Relaxed structures: Sn2BiScSe2S3

Biaxial strain was applied to Sn2BiScSe2S3 in the (001) plane. Positive strain is tensile. Indices refer to the conventional cell of the ordered crystal (Cm). The atoms and the rest of the lattice relaxed, so that the only stress is the imposed one.

Sn2BiScSe2S3 (Cm), relaxed in HSE06 (VASP):
{"group": "Cm", "cell": {"a": 12.943, "b": 5.724, "c": 9.205, "beta": 134.41}, "sites": [["Bi", "2a", 0.3974, 0.5, 0.2245], ["S", "2a", 0.2014, 0, 0.6347], ["S", "2a", 0.3354, 0.5, 0.4321], ["S", "2a", 0.4879, 0.5, 0.9464], ["Sc", "2a", 0.0904, 0, 0.7812], ["Se", "2a", 0.1205, 0.5, 0.8193], ["Se", "2a", 0.3662, 0, 0.1608], ["Sn", "2a", 0.2171, 0.5, 0.6128], ["Sn", "2a", 0.4838, 0, 0.9883]]}

Sn2BiScSe2S3 (Cm), relaxed in r2SCAN (VASP):
{"group": "Cm", "cell": {"a": 12.925, "b": 5.722, "c": 9.186, "beta": 134.61}, "sites": [["Bi", "2a", 0.3265, 0, 0.225], ["S", "2a", 0.0978, 0.5, 0.4271], ["S", "2a", 0.4322, 0, 0.6322], ["S", "2a", 0.4615, 0.5, 0.9537], ["Sc", "2a", 0.1908, 0.5, 0.7793], ["Se", "2a", 0.1968, 0, 0.8115], ["Se", "2a", 0.2944, 0.5, 0.1634], ["Sn", "2a", 0.0039, 0.5, 0.9938], ["Sn", "2a", 0.396, 0.5, 0.614]]}

Sn2BiScSe2S3 (Cm), +1.2% biaxial strain in the (001) plane, relaxed in HSE06 (VASP):
{"group": "Cm", "cell": {"a": 13.089, "b": 5.79, "c": 9.183, "beta": 134.52}, "sites": [["Bi", "2a", 0.1049, 0, 0.7787], ["S", "2a", 0.0128, 0, 0.0544], ["S", "2a", 0.1605, 0, 0.5647], ["S", "2a", 0.299, 0.5, 0.3651], ["Sc", "2a", 0.4079, 0.5, 0.2163], ["Se", "2a", 0.1331, 0.5, 0.8374], ["Se", "2a", 0.3787, 0, 0.1806], ["Sn", "2a", 0.0211, 0.5, 0.0159], ["Sn", "2a", 0.282, 0, 0.3871]]}

Sn2BiScSe2S3 (Cm), +1.2% biaxial strain in the (001) plane, relaxed in PBEsol (VASP):
{"group": "Cm", "cell": {"a": 12.669, "b": 5.723, "c": 9.021, "beta": 134.45}, "sites": [["Bi", "2a", 0.3217, 0, 0.4211], ["S", "2a", 0.0981, 0.5, 0.7788], ["S", "2a", 0.433, 0, 0.2389], ["S", "2a", 0.4684, 0.5, 0.9671], ["Sc", "2a", 0.1918, 0.5, 0.6065], ["Se", "2a", 0.1927, 0, 0.5887], ["Se", "2a", 0.2943, 0.5, 0.4201], ["Sn", "2a", 0.003, 0.5, 0.9996], ["Sn", "2a", 0.3971, 0.5, 0.1792]]}

Sn2BiScSe2S3 (Cm), +1.2% biaxial strain in the (001) plane, relaxed in r2SCAN (VASP):
{"group": "Cm", "cell": {"a": 13.037, "b": 5.79, "c": 9.175, "beta": 134.54}, "sites": [["Bi", "2a", 0.3956, 0.5, 0.57], ["S", "2a", 0.2004, 0, 0.7678], ["S", "2a", 0.3352, 0.5, 0.238], ["S", "2a", 0.4906, 0.5, 0.0294], ["Sc", "2a", 0.0908, 0, 0.399], ["Se", "2a", 0.1166, 0.5, 0.4201], ["Se", "2a", 0.3692, 0, 0.5729], ["Sn", "2a", 0.2187, 0.5, 0.8243], ["Sn", "2a", 0.4829, 0, 0.9786]]}

Sn2BiScSe2S3 (Cm), +2.4% biaxial strain in the (001) plane, relaxed in HSE06 (VASP):
{"group": "Cm", "cell": {"a": 13.053, "b": 5.859, "c": 9.17, "beta": 133.78}, "sites": [["Bi", "2a", 0.1064, 0, 0.4317], ["S", "2a", 0.0139, 0, 0.9719], ["S", "2a", 0.1566, 0, 0.7514], ["S", "2a", 0.2997, 0.5, 0.2345], ["Sc", "2a", 0.4064, 0.5, 0.5987], ["Se", "2a", 0.1326, 0.5, 0.4291], ["Se", "2a", 0.3775, 0, 0.5745], ["Sn", "2a", 0.0258, 0.5, 0.0322], ["Sn", "2a", 0.2812, 0, 0.176]]}

Sn2BiScSe2S3 (Cm), +2.4% biaxial strain in the (001) plane, relaxed in PBEsol (VASP):
{"group": "Cm", "cell": {"a": 12.591, "b": 5.791, "c": 9.045, "beta": 133.91}, "sites": [["Bi", "2a", 0.1014, 0, 0.4235], ["S", "2a", 0.1787, 0, 0.7759], ["S", "2a", 0.3067, 0.5, 0.2412], ["S", "2a", 0.4983, 0.5, 0.9665], ["Sc", "2a", 0.4137, 0.5, 0.6063], ["Se", "2a", 0.1242, 0.5, 0.4181], ["Se", "2a", 0.3959, 0, 0.5875], ["Sn", "2a", 0.2816, 0, 0.1791], ["Sn", "2a", 0.4995, 0, 0.0019]]}

Sn2BiScSe2S3 (Cm), +2.4% biaxial strain in the (001) plane, relaxed in r2SCAN (VASP):
{"group": "Cm", "cell": {"a": 12.996, "b": 5.859, "c": 9.16, "beta": 133.75}, "sites": [["Bi", "2a", 0.3937, 0.5, 0.5689], ["S", "2a", 0.2001, 0, 0.7667], ["S", "2a", 0.3399, 0.5, 0.2438], ["S", "2a", 0.4892, 0.5, 0.0285], ["Sc", "2a", 0.0926, 0, 0.4], ["Se", "2a", 0.1182, 0.5, 0.4228], ["Se", "2a", 0.3694, 0, 0.5721], ["Sn", "2a", 0.2193, 0.5, 0.8254], ["Sn", "2a", 0.4775, 0, 0.9719]]}

Sn2BiScSe2S3 (Cm), +3.6% biaxial strain in the (001) plane, relaxed in HSE06 (VASP):
{"group": "Cm", "cell": {"a": 13.015, "b": 5.927, "c": 9.164, "beta": 133.05}, "sites": [["Bi", "2a", 0.107, 0, 0.4316], ["S", "2a", 0.0151, 0, 0.9727], ["S", "2a", 0.1529, 0, 0.7463], ["S", "2a", 0.3009, 0.5, 0.2368], ["Sc", "2a", 0.4051, 0.5, 0.5981], ["Se", "2a", 0.132, 0.5, 0.4287], ["Se", "2a", 0.3757, 0, 0.5714], ["Sn", "2a", 0.0305, 0.5, 0.0382], ["Sn", "2a", 0.2808, 0, 0.1761]]}

Sn2BiScSe2S3 (Cm), +3.6% biaxial strain in the (001) plane, relaxed in PBEsol (VASP):
{"group": "Cm", "cell": {"a": 12.536, "b": 5.859, "c": 9.051, "beta": 133.25}, "sites": [["Bi", "2a", 0.1034, 0, 0.4261], ["S", "2a", 0.1753, 0, 0.7715], ["S", "2a", 0.307, 0.5, 0.2428], ["S", "2a", 0.4988, 0.5, 0.9662], ["Sc", "2a", 0.4123, 0.5, 0.6058], ["Se", "2a", 0.1227, 0.5, 0.4166], ["Se", "2a", 0.3948, 0, 0.5855], ["Sn", "2a", 0.0044, 0.5, 0.0065], ["Sn", "2a", 0.2814, 0, 0.179]]}

Sn2BiScSe2S3 (Cm), +3.6% biaxial strain in the (001) plane, relaxed in r2SCAN (VASP):
{"group": "Cm", "cell": {"a": 12.959, "b": 5.927, "c": 9.154, "beta": 133.01}, "sites": [["Bi", "2a", 0.1073, 0, 0.4313], ["S", "2a", 0.0121, 0, 0.9723], ["S", "2a", 0.1561, 0, 0.7508], ["S", "2a", 0.3006, 0.5, 0.235], ["Sc", "2a", 0.4061, 0.5, 0.5994], ["Se", "2a", 0.1302, 0.5, 0.4282], ["Se", "2a", 0.3799, 0, 0.574], ["Sn", "2a", 0.0275, 0.5, 0.0347], ["Sn", "2a", 0.2802, 0, 0.1744]]}

Sn2BiScSe2S3 (Cm), +3.6% biaxial strain in the (001) plane, other dimensions held, relaxed in HSE06 (VASP):
{"group": "Cm", "cell": {"a": 13.122, "b": 5.927, "c": 9.367, "beta": 134.35}, "sites": [["Bi", "2a", 0.1707, 0.5, 0.5642], ["S", "2a", 0.047, 0, 0.0359], ["S", "2a", 0.0598, 0.5, 0.7583], ["S", "2a", 0.4091, 0, 0.2495], ["Sc", "2a", 0.3088, 0, 0.4009], ["Se", "2a", 0.2105, 0, 0.5805], ["Se", "2a", 0.3039, 0.5, 0.4264], ["Sn", "2a", 0.0968, 0, 0.8151], ["Sn", "2a", 0.4934, 0, 0.9691]]}

Sn2BiScSe2S3 (Cm), +3.6% biaxial strain in the (001) plane, other dimensions held, relaxed in PBEsol (VASP):
{"group": "Cm", "cell": {"a": 12.764, "b": 5.859, "c": 9.129, "beta": 133.77}, "sites": [["Bi", "2a", 0.3274, 0, 0.4307], ["S", "2a", 0.096, 0.5, 0.7719], ["S", "2a", 0.438, 0, 0.2451], ["S", "2a", 0.4619, 0.5, 0.9616], ["Sc", "2a", 0.1922, 0.5, 0.6051], ["Se", "2a", 0.1926, 0, 0.5842], ["Se", "2a", 0.2888, 0.5, 0.4117], ["Sn", "2a", 0.0017, 0.5, 0.0063], ["Sn", "2a", 0.4014, 0.5, 0.1834]]}

Sn2BiScSe2S3 (Cm), +3.6% biaxial strain in the (001) plane, other dimensions held, relaxed in r2SCAN (VASP):
{"group": "Cm", "cell": {"a": 13.078, "b": 5.927, "c": 9.346, "beta": 134.25}, "sites": [["Bi", "2a", 0.1717, 0.5, 0.5656], ["S", "2a", 0.0443, 0, 0.0355], ["S", "2a", 0.0614, 0.5, 0.7599], ["S", "2a", 0.4082, 0, 0.246], ["Sc", "2a", 0.3085, 0, 0.3996], ["Se", "2a", 0.2094, 0, 0.5809], ["Se", "2a", 0.3056, 0.5, 0.4244], ["Sn", "2a", 0.0974, 0, 0.816], ["Sn", "2a", 0.4936, 0, 0.972]]}
